Relaxed structures: SnSiC2

One point defect at a time was put into SnSiC2: Si vacancy; Sn vacancy. The perfect cell has 32 atoms. Its lattice was held, and the atoms relaxed.

A neutral Si vacancy in SnSiC2 (P-4m2), 32-atom cell, spin-polarized, relaxed in r2SCAN (VASP):
{"group": "I-42m", "cell": {"a": 9.352, "c": 9.474}, "sites": [["C", "8i", 0.1199, 0.1199, 0.6074], ["C", "8i", 0.1534, 0.1534, 0.1246], ["C", "16j", 0.1227, 0.3733, 0.3961], ["Si", "2b", 0, 0, 0.5], ["Si", "4c", 0, 0.5, 0], ["Si", "8i", 0.2409, 0.2409, 0.4995], ["Sn", "16j", 0.0033, 0.2513, 0.752]]}

A neutral Si vacancy in SnSiC2 (P-4m2), 32-atom cell, spin-polarized, relaxed in PBEsol (Quantum ESPRESSO) (doubtful):
{"group": "I-42m", "cell": {"a": 9.352, "c": 9.449}, "sites": [["C", "8i", 0.1208, 0.1208, 0.6075], ["C", "8i", 0.1482, 0.1482, 0.1193], ["C", "16j", 0.1225, 0.3734, 0.3958], ["Si", "2b", 0, 0, 0.5], ["Si", "4c", 0, 0.5, 0], ["Si", "8i", 0.2429, 0.2429, 0.4991], ["Sn", "16j", 0.0025, 0.2501, 0.7536]]}

A neutral Sn vacancy in SnSiC2 (P-4m2), 32-atom cell, relaxed in r2SCAN (VASP):
{"group": "I-42m", "cell": {"a": 9.352, "c": 9.474}, "sites": [["C", "8i", 0.1182, 0.1182, 0.1611], ["C", "8i", 0.1321, 0.1321, 0.6359], ["C", "16j", 0.1233, 0.3728, 0.8548], ["Si", "16j", 0.004, 0.2486, 0.744], ["Sn", "2b", 0, 0, 0.5], ["Sn", "4c", 0, 0.5, 0], ["Sn", "8i", 0.2347, 0.2347, 0.9986]]}

A neutral Sn vacancy in SnSiC2 (P-4m2), 32-atom cell, relaxed in PBEsol (Quantum ESPRESSO):
{"group": "I-42m", "cell": {"a": 9.352, "c": 9.449}, "sites": [["C", "8i", 0.1171, 0.1171, 0.1609], ["C", "8i", 0.1324, 0.1324, 0.6355], ["C", "16j", 0.1235, 0.3728, 0.8546], ["Si", "16j", 0.0041, 0.2486, 0.7438], ["Sn", "2b", 0, 0, 0.5], ["Sn", "4c", 0, 0.5, 0], ["Sn", "8i", 0.2341, 0.2341, 0.9988]]}
